Tetragonal TiNb2Cd from first principles

This crystal was modelled from TiNb2Sn (P42/mmc) by replacing Sn by Cd.

How was it computed?
The geometry is from r2SCAN (our DFT code, 500 eV cutoff) under symmetry constraints. Single-point runs followed with PBEsol+SOC (VASP). Values from the hybrid HSE06 (our DFT code) and PBEsol (our DFT code) follow a separate relaxation.

Computing times, on virtual CPUs of a shared AMD EPYC server
Method | k-points | One run
r2SCAN (our DFT code) | 7×7×7 | 42 s on 1 CPU
r2SCAN (VASP) | 7×7×7 | not given
PBEsol (our DFT code) | 7×7×7 | 32 s on 1 CPU
PBEsol+SOC (VASP) | 7×7×7 | not given
r2SCAN (our DFT code, second run) | 7×7×7 | 30 s on 1 CPU
HSE06 (our DFT code) | 6×6×6 | 45 s on 6 CPUs
HISS (our DFT code) | 6×6×6 | 44 s on 6 CPUs
PBEsol+DMFT (w2dynamics) | 8×8×6 | not given
One run is the wall time to compute the 8-atom cell from scratch, at fixed geometry with those k-points, plus any analysis of its bands, orbitals and charges, which differs between methods. DMFT's k-points and times are for primitive cells, which can have fewer atoms, and one run covers its bands and all the iterations of its loop.

HSE06 tends to make a metal's bands too wide and its moments too large, so a GGA is often nearer to measurement. The density of states is a broadened average over interpolated bands, and can be 20% or more from the value at the Fermi level itself.

Where are the atoms?
{"space_group": "P42/mmc (No. 131)", "abc_angstrom": [5.221, 5.221, 5.329], "angles": [90, 90, 90], "sites": [["Ti", "2e", 0, 0, 0.25], ["Nb", "4k", 0.5, 0.2454, 0], ["Cd", "2c", 0, 0.5, 0]]}

What does the calculation predict?
Property | r2SCAN | HSE06 | PBEsol | PBEsol+SOC
Formation energy (eV/atom) | 0.103 | 0.146 | 0.095 | n/a
Volume per atom (Å³) | 18.16 | 17.98 | 17.65 | n/a
Bulk modulus (GPa) | n/a | 150 | 151 | n/a
Density of states at E_F (states/eV per atom) | 1.27 | 0.92 | 1.37 | 1.39
Highest phonon at Γ (cm⁻¹) | n/a | n/a | 282 | n/a

It has no band gap in r2SCAN, and the states at the Fermi level are mainly Nb d and Ti d. It has none in HSE06 or HISS either. Dynamical mean-field theory (PBEsol+DMFT in w2dynamics; U = 3 eV and J = 0.48 eV on Nb d; U = 3.7 eV and J = 0.57 eV on Ti d) describes the paramagnet at 600 K. Such results depend on U and J. The paramagnet is a Fermi liquid. It has a mass enhancement of 1.2 and no large unscreened d moment.

What is known of its stability?
At 0 K, PBEsol finds no imaginary vibration at the zone centre, though the machine-learned potential PET-OMat-S finds a vibration that is very soft or unstable. In r2SCAN it is unstable against its elements.